Sn3Zn2CdS3Se3 (Cm)

This crystal was derived from MgZnSSe (Cm; itself made from ZnS by substitution) by replacing 33.3% of the Zn by Cd in an ordered pattern, then replacing Mg by Sn.

HSE06: hybrid DFT (VASP), gave the structure
r2SCAN: meta-GGA DFT (VASP), relaxed for itself
MACE-MPA-0: machine-learned potential, relaxed for itself

Computing times, on virtual CPUs of a shared Intel Xeon server
Method | k-points | One run
HSE06 (VASP) | 3×3×2 | 6.7 min on 16 CPUs
r2SCAN (VASP) | 6×6×3 | 3.5 min on 12 CPUs
MACE-MPA-0 | n/a | under 1 s on 1 CPU
One run is the wall time to compute the 12-atom cell from scratch, at fixed geometry with those k-points, plus any analysis of its bands, orbitals and charges, which differs between methods. Semilocal runs correct the energies, forces and stresses of HSE06 (VASP) for a coarse k-mesh, and a single run's time leaves them out.

The cell's proportions changed by 26% as it relaxed. A machine-learned potential finds that this structure, once disturbed, distorts and gains at least 32 meV per atom. The formation energy's elemental references include the S8 molecule. The HSE06 k-mesh is coarse, which can put its gap about 0.1 eV off.

The crystal is monoclinic (Cm). Its primitive cell in fractional coordinates:
a, b, c = 4.104, 7.851, 10.614 Å; α, β, γ = 92.32°, 90°, 105.15°
Sn 0.0803 0.1607 0.2241
Sn 0.7778 0.5556 0.596
Sn 0.3636 0.7272 0.2913
S 0.8784 0.7568 0.8496
S 0.4889 0.9779 0.1189
S 0.1954 0.3908 0.4754
Cd 0.7177 0.4354 0.9163
Zn 0.4463 0.8926 0.8953
Zn 0.0751 0.1502 0.6114
Se 0.2153 0.4306 0.0693
Se 0.9339 0.8678 0.4556
Se 0.5773 0.1546 0.7468

At 0 K, MACE-MPA-0 finds it unstable against strain.

Band gap (eV): HSE06 gives 1.08, r2SCAN gives 0.62
Formation energy (eV/atom): HSE06 gives −0.479, r2SCAN gives −0.500, MACE-MPA-0 gives −0.455
Volume per atom (Å³): HSE06 gives 27.48, r2SCAN gives 27.20, MACE-MPA-0 gives 28.04
Harmonic-mean hole mass (m_e): r2SCAN gives 0.49

In HSE06 the gap is indirect.